Crystal record: YSc2Ag3S6 (P31m)

This crystal was derived from YAgS2 (P3m1) by replacing 66.7% of the Y by Sc in an ordered pattern.

HSE06: hybrid DFT (our DFT code), gave the structure
r2SCAN: meta-GGA DFT (our DFT code), relaxed for itself
SevenNet-0+D3(BJ): machine-learned potential, relaxed for itself

Computing times, on virtual CPUs of a shared AMD EPYC server
Method | k-points | One run
HSE06 (our DFT code) | 3×3×3 | 60 s on 2 CPUs
r2SCAN (our DFT code) | 4×4×4 | 44 s on 1 CPU
SCAN+rVV10 (VASP) | 4×4×4 | not given
SevenNet-0+D3(BJ) | n/a | under 1 s on 1 CPU
One run is the wall time to compute the 12-atom cell from scratch, at fixed geometry with those k-points, plus any analysis of its bands, orbitals and charges, which differs between methods. Semilocal runs correct the energies, forces and stresses of HSE06 (our DFT code) for a coarse k-mesh, and a single run's time leaves them out.

The formation energy's elemental references include the S8 molecule. The HSE06 k-mesh is coarse, which can put its gap about 0.05 eV off.

Trigonal, P31m (No. 157), with a = 6.700 Å, c = 6.726 Å
S 3c (0, 0.3514, 0.380), 3c (0, 0.6540, 0.800)
Sc 2b (1/3, 2/3, 0.579)
Y 1a (0, 0, 0.576)
Ag 3c (0, 0.3090, 0.018)

Y has 6 S at 2.70 to 2.76 Å; Sc has 6 S at 2.55 to 2.65 Å; Ag has 4 S at 2.46 to 2.74 Å.

Band gap (eV): HSE06 gives 2.84, r2SCAN gives 2.01
Formation energy (eV/atom): HSE06 gives −1.468, r2SCAN gives −1.494, SevenNet-0+D3(BJ) gives −1.360
Volume per atom (Å³): HSE06 gives 21.79, r2SCAN gives 21.63, SevenNet-0+D3(BJ) gives 20.84
Bulk modulus (GPa): HSE06 gives 66, r2SCAN gives 70
Harmonic-mean electron mass (m_e): r2SCAN gives 0.807
Harmonic-mean hole mass (m_e): r2SCAN gives 0.80

In HSE06 the gap is indirect.

At 0 K, PBEsol in our DFT code finds no imaginary vibration at the zone centre, though SevenNet-0+D3(BJ) finds almost no stiffness against one strain. Its HSE06 energy of mixing from YAgS2 and ScAgS2 in the P3m1 structure is +6 meV/atom.